Relaxed structures: TiAgCuAl

One point defect at a time was put into TiAgCuAl: Al vacancy; Cu-on-Ti antisite; Al-on-Ag antisite. The perfect cell has 32 atoms. Its lattice was held, and the atoms relaxed.

TiAgCuAl (P4mm), relaxed in r2SCAN (VASP):
{"group": "P4mm", "cell": {"a": 2.852, "c": 7.399}, "sites": [["Ag", "1b", 0.5, 0.5, 0.8948], ["Al", "1b", 0.5, 0.5, 0.3519], ["Cu", "1a", 0, 0, 0.1434], ["Ti", "1a", 0, 0, 0.6099]]}

A neutral Al vacancy in TiAgCuAl (P4mm), 32-atom cell, relaxed in r2SCAN (VASP):
{"group": "I4mm", "cell": {"a": 8.066, "c": 14.798}, "sites": [["Ag", "2a", 0, 0, 0.0604], ["Ag", "2a", 0, 0, 0.5564], ["Ag", "4b", 0, 0.5, 0.0475], ["Ag", "8c", 0.2486, 0.2486, 0.5513], ["Al", "2a", 0, 0, 0.8205], ["Al", "4b", 0, 0.5, 0.3299], ["Al", "8c", 0.247, 0.247, 0.8253], ["Cu", "8d", 0, 0.23, 0.4209], ["Cu", "8d", 0, 0.241, 0.9303], ["Ti", "8d", 0, 0.2493, 0.1993], ["Ti", "8d", 0, 0.2548, 0.6941]]}

A neutral Al vacancy in TiAgCuAl (P4mm), 32-atom cell, relaxed in PBEsol (VASP):
{"group": "I4mm", "cell": {"a": 8.027, "c": 14.644}, "sites": [["Ag", "2a", 0, 0, 0.0603], ["Ag", "2a", 0, 0, 0.5579], ["Ag", "4b", 0, 0.5, 0.0476], ["Ag", "8c", 0.2487, 0.2487, 0.5519], ["Al", "2a", 0, 0, 0.8195], ["Al", "4b", 0, 0.5, 0.3297], ["Al", "8c", 0.2479, 0.2479, 0.8249], ["Cu", "8d", 0, 0.2304, 0.4231], ["Cu", "8d", 0, 0.2409, 0.9312], ["Ti", "8d", 0, 0.2492, 0.1973], ["Ti", "8d", 0, 0.2559, 0.6929]]}

A neutral Cu-on-Ti antisite in TiAgCuAl (P4mm), 32-atom cell, relaxed in r2SCAN (VASP):
{"group": "I4mm", "cell": {"a": 8.066, "c": 14.798}, "sites": [["Ag", "8d", 0, 0.246, 0.0512], ["Ag", "8d", 0, 0.2516, 0.5553], ["Al", "8d", 0, 0.2482, 0.3236], ["Al", "8d", 0, 0.2522, 0.8229], ["Cu", "2a", 0, 0, 0.201], ["Cu", "2a", 0, 0, 0.433], ["Cu", "2a", 0, 0, 0.923], ["Cu", "4b", 0, 0.5, 0.4302], ["Cu", "8c", 0.2466, 0.2466, 0.427], ["Ti", "2a", 0, 0, 0.6983], ["Ti", "4b", 0, 0.5, 0.195], ["Ti", "8c", 0.2456, 0.2456, 0.1936]]}

A neutral Cu-on-Ti antisite in TiAgCuAl (P4mm), 32-atom cell, relaxed in PBEsol (VASP):
{"group": "I4mm", "cell": {"a": 8.027, "c": 14.644}, "sites": [["Ag", "8d", 0, 0.246, 0.0516], ["Ag", "8d", 0, 0.2516, 0.5561], ["Al", "8d", 0, 0.2477, 0.3228], ["Al", "8d", 0, 0.2522, 0.8228], ["Cu", "2a", 0, 0, 0.1964], ["Cu", "2a", 0, 0, 0.4344], ["Cu", "2a", 0, 0, 0.9245], ["Cu", "4b", 0, 0.5, 0.4316], ["Cu", "8c", 0.2461, 0.2461, 0.4283], ["Ti", "2a", 0, 0, 0.6975], ["Ti", "4b", 0, 0.5, 0.1941], ["Ti", "8c", 0.2461, 0.2461, 0.1923]]}

A neutral Al-on-Ag antisite in TiAgCuAl (P4mm), 32-atom cell, relaxed in r2SCAN (VASP):
{"group": "I4mm", "cell": {"a": 8.066, "c": 14.798}, "sites": [["Ag", "2a", 0, 0, 0.5538], ["Ag", "4b", 0, 0.5, 0.0525], ["Ag", "8c", 0.2463, 0.2463, 0.0524], ["Al", "2a", 0, 0, 0.0467], ["Al", "2a", 0, 0, 0.3248], ["Al", "2a", 0, 0, 0.8221], ["Al", "4b", 0, 0.5, 0.3244], ["Al", "8c", 0.2495, 0.2495, 0.3242], ["Cu", "8d", 0, 0.2455, 0.9285], ["Cu", "8d", 0, 0.2489, 0.4292], ["Ti", "8d", 0, 0.2477, 0.1949], ["Ti", "8d", 0, 0.2499, 0.6955]]}

A neutral Al-on-Ag antisite in TiAgCuAl (P4mm), 32-atom cell, relaxed in PBEsol (VASP):
{"group": "I4mm", "cell": {"a": 8.027, "c": 14.644}, "sites": [["Ag", "2a", 0, 0, 0.554], ["Ag", "4b", 0, 0.5, 0.0533], ["Ag", "8c", 0.2469, 0.2469, 0.053], ["Al", "2a", 0, 0, 0.0473], ["Al", "2a", 0, 0, 0.3248], ["Al", "2a", 0, 0, 0.8214], ["Al", "4b", 0, 0.5, 0.3236], ["Al", "8c", 0.2497, 0.2497, 0.3237], ["Cu", "8d", 0, 0.2463, 0.9295], ["Cu", "8d", 0, 0.2497, 0.4304], ["Ti", "8d", 0, 0.2476, 0.1941], ["Ti", "8d", 0, 0.2502, 0.694]]}
